Crystal record: Ge2SnS2Se (Imm2)

Ge2SnS2Se was derived from Pb2SnS2Se (Imm2; itself made from PbS by substitution) by replacing Pb by Ge.

How was it computed?
The geometry is from PBEsol (VASP, 500 eV cutoff) under symmetry constraints. Values from the machine-learned potential PET-OMAD-S follow a separate relaxation.

Computing times, on virtual CPUs of a shared server
Method | k-points | One run
PBEsol (VASP) | 9×9×9 | 4.4 min on 1 CPU
PET-OMAD-S | n/a | under 1 s on 1 CPU
One run is the wall time to compute the 6-atom cell from scratch, at fixed geometry with those k-points, plus any analysis of its bands, orbitals and charges, which differs between methods.

A machine-learned potential finds that this structure, once disturbed, distorts and gains at least 20 meV per atom. The formation energy's elemental references include the S8 molecule.

What does the calculation predict?
Formation energy (eV/atom): PBEsol gives −0.305, PET-OMAD-S gives −0.314
Volume per atom (Å³): PBEsol gives 21.69, PET-OMAD-S gives 21.69

It has no band gap in PBEsol.

What is known of its stability?
At 0 K, PET-OMAD-S finds it unstable, with imaginary vibration at the zone centre (down to 115i cm⁻¹).

Where are the atoms?
The crystal is orthorhombic (Imm2). Its primitive cell in POSCAR format:
Ge2SnS2Se
1.0
3.8922 0 0
0 0 -5.5664
-1.9461 6.0069 2.7832
S Se Sn Ge
2 1 1 2
Direct
0.9953 0.4953 0.9907
0.6817 0.1817 0.3635
0.3501 0.8501 0.7002
0.6519 0.6519 0.3038
0.9977 0.9977 0.9955
0.3232 0.3232 0.6464

Sn has 4 S at 2.71 to 2.81 and 2 Se at 3.08 Å; Ge has 4 S at 2.58 to 2.95 and 2 Se at 2.63 to 2.80 Å.